Crystal record: Sr2YCr3O8 (P4/mmm)

The starting structure is that of Sr2YFe3O8 (P4/mmm), with Fe replaced by Cr.

VASP relaxed the atoms and the lattice in PBE+U, with PBE PAW potentials (O, Cr_pv, Sr_sv, Y_sv), a 520 eV cutoff, Gaussian smearing of 0.05 eV, U = 3.7 eV on Cr d and 4×4×4 k-points along the computed cell's own vectors. r2SCAN was run once at that geometry, with no U, from the same starting spins. Its potential for Cr has the 3p shell in the core. The spins are collinear and spin–orbit coupling is left out, so no moment has an orbital part. An atom's moment is the part within a sphere round it, so the atoms' moments needn't add up to the cell's. In a test, such moments on V to Ni lay typically 0.2 to 0.4 μB from measured ordered moments. In a test, a search of spin orders like the one below ended with antiparallel spins for three in four known antiferromagnets, and with parallel ones for seven in eight ferromagnets.

Computing times, on virtual CPUs of a shared server
Method | k-points | Work | Runs | Total CPU time
PBE+U (VASP) | 4×4×4 | 1 cell of 28 atoms, relaxed | 9 | 6.3 h
r2SCAN (VASP) | 4×4×4 | 1 cell of 28 atoms, fixed geometry | 1 | 72 min
A total includes any relaxation, mostly from another method's geometry, and further runs for band edges, spin states, other properties or references, whose cells and meshes can differ.

In a metal, r2SCAN tends to overstate moments. The PBE+U formation energy is against the pure elements, each relaxed by the same method but with no U on Cr. It includes the fitted corrections of Wang et al. (2021) that the Materials Project uses: −0.687 eV for each O and −1.999 eV for each Cr. In a test on known compounds, such values lay typically 0.05 eV per atom from measured enthalpies, and over 0.18 in one case of ten. It doesn't show whether the crystal is stable against other compounds.

The crystal is tetragonal (P4/mmm). Its 28-atom cell in JSON:
{"lattice_angstrom": [[-3.9097, -3.9097, 0.0], [-3.9097, 3.9097, 0.0], [-3.9097, 0.0, -11.6745]], "species": ["O", "O", "O", "O", "O", "O", "O", "O", "O", "O", "O", "O", "O", "O", "O", "O", "Cr", "Cr", "Cr", "Cr", "Cr", "Cr", "Sr", "Sr", "Sr", "Sr", "Y", "Y"], "fractional": [[0.0891, 0.0891, 0.8217], [0.4109, 0.4109, 0.1783], [0.9397, 0.4397, 0.6205], [0.0603, 0.5603, 0.3795], [0.9397, 0.9397, 0.6205], [0.0603, 0.0603, 0.3795], [0.75, 0.25, 0.0], [0.75, 0.75, 0.0], [0.5891, 0.5891, 0.8217], [0.9109, 0.9109, 0.1783], [0.4397, 0.9397, 0.6205], [0.5603, 0.0603, 0.3795], [0.4397, 0.4397, 0.6205], [0.5603, 0.5603, 0.3795], [0.25, 0.75, 0.0], [0.25, 0.25, 0.0], [0.1696, 0.1696, 0.6608], [0.3304, 0.3304, 0.3392], [0.0, 0.0, 0.0], [0.6696, 0.6696, 0.6608], [0.8304, 0.8304, 0.3392], [0.5, 0.5, 0.0], [0.5751, 0.0751, 0.8498], [0.9249, 0.4249, 0.1502], [0.0751, 0.5751, 0.8498], [0.4249, 0.9249, 0.1502], [0.75, 0.25, 0.5], [0.25, 0.75, 0.5]]}

Spin moments in μB, in the same order of atoms:
PBE+U: 0.04 −0.04 0.00 0.00 0.00 0.00 0.00 0.00 −0.04 0.04 0.00 0.00 0.00 0.00 0.00 0.00 2.83 −2.83 −2.84 −2.83 2.83 2.84 0.00 0.00 0.00 0.00 0.00 0.00
r2SCAN: 0.06 −0.06 0.00 0.00 0.00 0.00 0.00 0.00 −0.06 0.06 0.00 0.00 0.00 0.00 0.00 0.00 2.70 −2.70 −2.69 −2.70 2.70 2.69 0.00 0.00 0.00 0.00 0.00 0.00

Net spin moment of the 28-atom cell: PBE+U gives 0.00 μB, r2SCAN gives 0.00 μB
Formation energy: PBE+U gives −2.821 eV/atom
Volume: PBE+U gives 12.75 Å³ per atom

In PBE+U the state given has antiparallel spins that cancel, and no gap or one of under 0.1 eV. Its spins started with sizes of 4 μB on Cr. The cell was doubled to hold this order. The crystal was first relaxed from a start with parallel spins, and two other patterns of signs were then tried at that geometry. The lower lay 24 meV per atom of Cr below the first state, so it was relaxed in its turn and is the one given. The first had parallel spins, with a net moment of 18.00 μB for this cell. An order that wasn't tried may lie lower. The relaxation kept the symmetry of the atoms and their starting spins. Any distortions of under 0.02 Å were then averaged out.